Relaxed structures: Hf3Zr3Ti2O16

Biaxial strain was applied to Hf3Zr3Ti2O16 in the (010) plane. Positive strain is tensile. Indices refer to the conventional cell of the ordered crystal (C2). On the tetragonal axes of the simpler crystal in which Zr and Hf aren't told apart, (010) is of the type {100}. The atoms and the rest of the lattice relaxed, so that the only stress is the imposed one.

Hf3Zr3Ti2O16 (C2), -1% biaxial strain in the (010) plane, relaxed in PBE (GPAW):
{"group": "C2", "cell": {"a": 11.393, "b": 5.108, "c": 10.008, "beta": 114.09}, "sites": [["Hf", "2b", 0, 0.4656, 0.5], ["Hf", "4c", 0.2452, 0.4973, 0.3643], ["O", "4c", 0.0886, 0.722, 0.3972], ["O", "4c", 0.0887, 0.1711, 0.6706], ["O", "4c", 0.0913, 0.2551, 0.1797], ["O", "4c", 0.0917, 0.82, 0.9049], ["O", "4c", 0.1559, 0.339, 0.9713], ["O", "4c", 0.1567, 0.243, 0.4611], ["O", "4c", 0.1572, 0.7398, 0.1822], ["O", "4c", 0.1623, 0.6683, 0.6762], ["Ti", "4c", 0.0187, 0.9968, 0.2639], ["Zr", "2a", 0, 0.5376, 0], ["Zr", "4c", 0.2413, 0.0459, 0.1158]]}

Hf3Zr3Ti2O16 (C2), -0.5% biaxial strain in the (010) plane, relaxed in PBE (GPAW):
{"group": "C2", "cell": {"a": 11.451, "b": 5.09, "c": 10.058, "beta": 114.09}, "sites": [["Hf", "2b", 0, 0.467, 0.5], ["Hf", "4c", 0.2446, 0.4988, 0.3644], ["O", "4c", 0.0878, 0.7229, 0.3964], ["O", "4c", 0.0886, 0.1749, 0.6712], ["O", "4c", 0.0909, 0.2536, 0.1799], ["O", "4c", 0.091, 0.817, 0.9044], ["O", "4c", 0.1569, 0.3366, 0.9726], ["O", "4c", 0.1571, 0.2447, 0.462], ["O", "4c", 0.1574, 0.7382, 0.1817], ["O", "4c", 0.1626, 0.6712, 0.6762], ["Ti", "4c", 0.0172, 0.997, 0.263], ["Zr", "2a", 0, 0.5352, 0], ["Zr", "4c", 0.2424, 0.0438, 0.1172]]}

Hf3Zr3Ti2O16 (C2), +0.5% biaxial strain in the (010) plane, relaxed in PBE (GPAW):
{"group": "C2", "cell": {"a": 11.566, "b": 5.054, "c": 10.159, "beta": 114.09}, "sites": [["Hf", "2b", 0, 0.4695, 0.5], ["Hf", "4c", 0.2429, 0.5015, 0.3642], ["O", "4c", 0.0859, 0.7236, 0.3944], ["O", "4c", 0.0884, 0.1821, 0.6725], ["O", "4c", 0.0898, 0.8105, 0.903], ["O", "4c", 0.0899, 0.2519, 0.1802], ["O", "4c", 0.158, 0.736, 0.1808], ["O", "4c", 0.1581, 0.2477, 0.4642], ["O", "4c", 0.1586, 0.3318, 0.975], ["O", "4c", 0.1635, 0.6765, 0.6757], ["Ti", "4c", 0.0147, 0.9977, 0.2613], ["Zr", "2a", 0, 0.531, 0], ["Zr", "4c", 0.2451, 0.0405, 0.1199]]}

Hf3Zr3Ti2O16 (C2), +1% biaxial strain in the (010) plane, relaxed in PBE (GPAW):
{"group": "C2", "cell": {"a": 11.624, "b": 5.035, "c": 10.21, "beta": 114.09}, "sites": [["Hf", "2b", 0, 0.4714, 0.5], ["Hf", "4c", 0.2416, 0.503, 0.364], ["O", "4c", 0.085, 0.7252, 0.3935], ["O", "4c", 0.0884, 0.188, 0.6739], ["O", "4c", 0.089, 0.8047, 0.9018], ["O", "4c", 0.0895, 0.251, 0.1809], ["O", "4c", 0.1583, 0.7345, 0.1801], ["O", "4c", 0.1586, 0.2502, 0.466], ["O", "4c", 0.1595, 0.3272, 0.9763], ["O", "4c", 0.1638, 0.6808, 0.6755], ["Ti", "4c", 0.013, 0.998, 0.2601], ["Zr", "2a", 0, 0.5277, 0], ["Zr", "4c", 0.2473, 0.0378, 0.1218]]}

Hf3Zr3Ti2O16 (C2), +1% biaxial strain in the (010) plane, other dimensions held, relaxed in PBE (GPAW):
{"group": "C2", "cell": {"a": 11.624, "b": 5.072, "c": 10.21, "beta": 114.09}, "sites": [["Hf", "2b", 0, 0.4697, 0.5], ["Hf", "4c", 0.242, 0.5021, 0.3639], ["O", "4c", 0.0849, 0.7225, 0.3931], ["O", "4c", 0.0873, 0.1831, 0.6717], ["O", "4c", 0.0887, 0.8092, 0.9023], ["O", "4c", 0.0892, 0.2513, 0.1802], ["O", "4c", 0.1588, 0.7349, 0.1804], ["O", "4c", 0.1592, 0.2491, 0.4657], ["O", "4c", 0.1596, 0.3319, 0.9759], ["O", "4c", 0.1643, 0.6783, 0.6762], ["Ti", "4c", 0.014, 0.9973, 0.261], ["Zr", "2a", 0, 0.53, 0], ["Zr", "4c", 0.2453, 0.0406, 0.1203]]}
